Relaxed structures: YSc2N3

In YSc2N3, every Y atom was replaced by Ga or La. Each began in the structure of YSc2N3, and the atoms and the lattice relaxed within its symmetry.

LaSc2N3 (P-3m1), held on the lattice of YSc2N3, relaxed in PBE (VASP):
{"group": "P-3m1", "cell": {"a": 3.29, "c": 8.052}, "sites": [["La", "1a", 0, 0, 0], ["N", "1b", 0, 0, 0.5], ["N", "2d", "1/3", "2/3", 0.1984], ["Sc", "2d", "1/3", "2/3", 0.6508]]}
